Relaxed structures: Ti4Al2CO

In Ti4Al2CO, every Ti atom was replaced by V, Zr, Mo or Hf. Each began in the structure of Ti4Al2CO, and the atoms and the lattice relaxed within its symmetry.

Zr4Al2CO (P-3m1), held on the lattice of Ti4Al2CO, relaxed in PBEsol (Quantum ESPRESSO):
{"group": "P-3m1", "cell": {"a": 2.989, "c": 13.6}, "sites": [["Al", "2d", "1/3", "2/3", 0.7485], ["C", "1a", 0, 0, 0], ["O", "1b", 0, 0, 0.5], ["Zr", "2d", "1/3", "2/3", 0.0942], ["Zr", "2d", "1/3", "2/3", 0.4039]]}
